Relaxed structures: YRh3P

In YRh3P, one Rh atom in 15 (12-fold site) was replaced by Co, Ag or Pt. All runs used one cell of 25 atoms, in which the atoms and the lattice relaxed.

YRh3P (I4mm), relaxed in HSE06:
{"group": "I4mm", "cell": {"a": 3.992, "c": 10.172}, "sites": [["P", "2a", 0, 0, 0.3631], ["Rh", "2a", 0, 0, 0.575], ["Rh", "4b", 0, 0.5, 0.2575], ["Y", "2a", 0, 0, 0.0048]]}

Co substituting for Rh (12-fold site) in YRh3P (I4mm), 1 in 15, relaxed in r2SCAN:
25
Lattice="-1.9669 5.9364 -5.1924 5.8989 1.9782 -5.1924 -5.8989 -1.9782 -5.1924" pbc="T T T"
Rh -1.946 3.964 -13.061
Rh 0.031 5.931 -13.05
Rh -1.966 1.982 -11.2
Rh 1.962 5.882 -11.225
Y 0 0 -10.371
Y -3.933 3.964 -10.379
Y -0.019 3.953 -10.368
P -5.801 1.982 -8.997
P -2.064 1.976 -8.997
P 1.964 1.985 -9.023
P 1.968 5.93 -9.023
Rh -1.998 0.006 -7.857
Rh -0.021 1.972 -7.868
Co -3.933 1.979 -7.835
Rh -1.999 3.937 -7.843
Rh 1.966 3.957 -7.849
Rh -0.008 5.93 -7.837
Rh 0 0 -6.022
Rh -3.929 0.055 -6.032
Rh -0.001 3.954 -6.007
Y -1.948 1.984 -5.176
Y 1.966 1.972 -5.186
P 0 0 -3.824
Rh 0.032 1.999 -2.651
Rh -1.959 0.007 -2.645

Co substituting for Rh (12-fold site) in YRh3P (I4mm), 1 in 15, relaxed in PBEsol:
25
Lattice="-1.955 5.8944 -5.161 5.8632 1.9642 -5.161 -5.8632 -1.9642 -5.161" pbc="T T T"
Rh -1.935 3.935 -12.972
Rh 0.026 5.889 -12.961
Rh 1.95 5.839 -11.169
Rh -1.954 1.97 -11.144
Y 0 0 -10.313
Y -3.911 3.937 -10.316
Y -0.019 3.925 -10.307
P 1.952 1.97 -8.975
P 1.956 5.888 -8.975
P -5.769 1.968 -8.949
P -2.049 1.963 -8.949
Rh -1.981 0.006 -7.8
Co -3.909 1.965 -7.778
Rh -0.02 1.959 -7.811
Rh -1.983 3.912 -7.786
Rh 1.954 3.929 -7.79
Rh -0.006 5.889 -7.779
Rh 0 0 -5.998
Rh -3.905 0.055 -6.008
Rh -0.001 3.924 -5.983
Y 1.956 1.957 -5.155
Y -1.936 1.969 -5.146
P 0 0 -3.806
Rh -1.949 0.005 -2.618
Rh 0.028 1.983 -2.625

Co substituting for Rh (12-fold site) in YRh3P (I4mm), 1 in 15, relaxed in HSE06:
25
Lattice="-1.9644 5.9389 -5.1465 5.8918 1.9792 -5.1465 -5.8918 -1.9792 -5.1465" pbc="T T T"
Rh -1.943 3.966 -12.965
Rh 0.039 5.93 -12.945
Rh -1.959 1.983 -11.071
Rh 1.964 5.894 -11.086
Y -3.926 3.962 -10.315
Y -0.017 3.959 -10.311
P -5.788 1.985 -8.893
P -2.068 1.975 -8.893
P 1.966 1.984 -8.91
P 1.961 5.934 -8.91
Rh -2.003 0.009 -7.798
Co -3.928 1.98 -7.78
Rh -0.022 1.973 -7.819
Rh -2.002 3.935 -7.792
Rh 1.964 3.959 -7.791
Rh -0.014 5.93 -7.779
Rh -3.929 0.045 -5.94
Rh 0 0 -5.943
Rh -0.005 3.956 -5.924
Y -1.947 1.98 -5.165
Y 1.962 1.977 -5.169
P 0 0 -3.77
Rh -1.95 0.009 -2.633
Rh 0.038 2.004 -2.646
Y 0 0 -0.009

Ag substituting for Rh (12-fold site) in YRh3P (I4mm), 1 in 15, relaxed in r2SCAN:
25
Lattice="-2.0081 5.9079 -5.2247 6.0273 1.9703 -5.2247 -6.0273 -1.9703 -5.2247" pbc="T T T"
Rh -2.061 3.953 -13.112
Rh 0.012 5.874 -13.132
Rh -2.023 1.971 -11.278
Rh 2.013 5.965 -11.247
Y -4.01 3.957 -10.471
Y 0.016 3.948 -10.437
P -6.194 1.967 -9.114
P -1.842 1.97 -9.114
P 2.03 1.967 -9.052
P 1.99 5.912 -9.052
Rh -2.02 0.034 -7.907
Rh 0.053 1.955 -7.887
Rh -1.992 3.908 -7.906
Rh 2.01 3.939 -7.887
Rh -0.011 5.913 -7.917
Ag -4.018 1.969 -7.81
Rh 0.015 3.937 -6.054
Rh -4.021 -0.057 -6.022
Rh 0 0 -6.039
Y -2.024 1.96 -5.212
Y 2.002 1.951 -5.246
P 0 0 -3.839
Rh -1.998 -0.005 -2.692
Rh -0.017 2 -2.681
Y 0 0 -0.009

Ag substituting for Rh (12-fold site) in YRh3P (I4mm), 1 in 15, relaxed in PBEsol:
25
Lattice="-1.991 5.8663 -5.1985 5.9759 1.9564 -5.1985 -5.9759 -1.9564 -5.1985" pbc="T T T"
Rh 0.01 5.838 -13.052
Rh -2.04 3.923 -13.034
Rh -2.005 1.954 -11.234
Rh 1.997 5.918 -11.207
Y -3.977 3.927 -10.417
Y 0.016 3.918 -10.385
P -6.132 1.953 -9.071
P -1.835 1.957 -9.071
P 2.01 1.954 -9.019
P 1.975 5.869 -9.019
Rh -2.001 0.028 -7.854
Rh -1.976 3.885 -7.851
Rh -0.009 5.871 -7.867
Rh 0.05 1.944 -7.835
Ag -3.983 1.955 -7.787
Rh 1.992 3.911 -7.837
Rh -3.988 -0.052 -6.008
Rh 0 0 -6.022
Rh 0.014 3.912 -6.035
Y -2.007 1.948 -5.186
Y 1.986 1.939 -5.218
P 0 0 -3.829
Rh -1.981 -0.004 -2.669
Rh -0.015 1.981 -2.652
Y 0 0 -0.001

Ag substituting for Rh (12-fold site) in YRh3P (I4mm), 1 in 15, relaxed in HSE06:
25
Lattice="-2.0155 5.9029 -5.1729 6.0479 1.9681 -5.1729 -6.0479 -1.9681 -5.1729" pbc="T T T"
Rh -2.075 3.958 -12.993
Rh 0.015 5.86 -13.017
Rh -2.031 1.975 -11.133
Rh 2.02 5.95 -11.099
Y 0.012 3.945 -10.368
Y -4.03 3.96 -10.417
P -6.236 1.968 -8.998
P -1.828 1.966 -8.998
P 2.04 1.963 -8.924
P 1.993 5.908 -8.924
Rh -2.03 0.043 -7.844
Rh 0.059 1.944 -7.82
Ag -4.032 1.967 -7.76
Rh -1.997 3.895 -7.843
Rh 2.016 3.935 -7.818
Rh -0.01 5.909 -7.849
Rh 0.015 3.928 -5.96
Rh -4.036 -0.047 -5.926
Rh 0 0 -5.933
Y 2.015 1.943 -5.244
Y -2.028 1.958 -5.195
P 0 0 -3.756
Rh -2.005 -0.006 -2.676
Rh -0.019 2.008 -2.67
Y 0 0 -0.06

Pt substituting for Rh (12-fold site) in YRh3P (I4mm), 1 in 15, relaxed in r2SCAN:
25
Lattice="-1.9908 5.9413 -5.2026 5.9728 1.9805 -5.2026 -5.9728 -1.9805 -5.2026" pbc="T T T"
Rh -2.018 3.967 -13.061
Rh 0.007 5.933 -13.067
Rh -1.994 1.982 -11.222
Rh 1.993 5.965 -11.213
Y 0 0 -10.399
Y -3.981 3.961 -10.399
Y 0.011 3.964 -10.416
P -6.044 1.981 -9.04
P -1.92 1.98 -9.04
P 2.003 1.979 -9.025
P 1.979 5.943 -9.025
Rh -1.997 0.008 -7.865
Pt -3.982 1.98 -7.864
Rh 0.028 1.975 -7.858
Rh -1.987 3.951 -7.869
Rh 1.991 3.961 -7.865
Rh -0.009 5.934 -7.869
Rh -3.983 -0.024 -6.011
Rh 0 0 -6.018
Rh 0.003 3.96 -6.02
Y -2.002 1.977 -5.214
Y 1.99 1.98 -5.197
P 0 0 -3.827
Rh -1.982 0.007 -2.666
Rh -0.003 1.991 -2.667

Pt substituting for Rh (12-fold site) in YRh3P (I4mm), 1 in 15, relaxed in PBEsol:
25
Lattice="-1.9766 5.9 -5.1753 5.9299 1.9667 -5.1753 -5.9299 -1.9667 -5.1753" pbc="T T T"
Rh -2.002 3.939 -12.982
Rh 0.005 5.893 -12.988
Rh -1.98 1.967 -11.179
Rh 1.979 5.922 -11.168
Y 0.01 3.937 -10.358
Y 0 0 -10.344
Y -3.952 3.934 -10.345
P -5.998 1.967 -9.002
P -1.909 1.966 -9.002
P 1.987 1.965 -8.985
P 1.966 5.902 -8.985
Rh -1.982 0.007 -7.812
Pt -3.953 1.967 -7.814
Rh 0.025 1.961 -7.806
Rh -1.973 3.924 -7.817
Rh 1.977 3.933 -7.813
Rh -0.007 5.895 -7.818
Rh -3.955 -0.022 -5.993
Rh 0 0 -5.999
Rh 0.003 3.933 -6.003
Y -1.986 1.963 -5.182
Y 1.976 1.966 -5.17
P 0 0 -3.814
Rh -1.969 0.006 -2.642
Rh -0.004 1.976 -2.642

Pt substituting for Rh (12-fold site) in YRh3P (I4mm), 1 in 15, relaxed in HSE06:
25
Lattice="-1.9928 5.9393 -5.1526 5.9785 1.9798 -5.1526 -5.9785 -1.9798 -5.1526" pbc="T T T"
Rh 0.008 5.928 -12.956
Rh -2.024 3.969 -12.946
Rh -1.996 1.982 -11.083
Rh 1.994 5.958 -11.074
Y -3.987 3.963 -10.337
Y 0.009 3.962 -10.348
P -6.058 1.982 -8.926
P -1.913 1.978 -8.926
P 2.006 1.978 -8.908
P 1.98 5.941 -8.908
Rh -2.001 0.011 -7.803
Pt -3.986 1.98 -7.804
Rh 0.031 1.971 -7.794
Rh -1.99 3.945 -7.808
Rh 1.993 3.96 -7.803
Rh -0.009 5.933 -7.807
Rh -3.987 -0.019 -5.922
Rh 0 0 -5.923
Rh 0.004 3.957 -5.931
Y -2.002 1.978 -5.195
Y 1.994 1.977 -5.184
P 0 0 -3.756
Rh -1.984 0.007 -2.655
Rh -0.003 1.994 -2.656
Y 0 0 -0.03
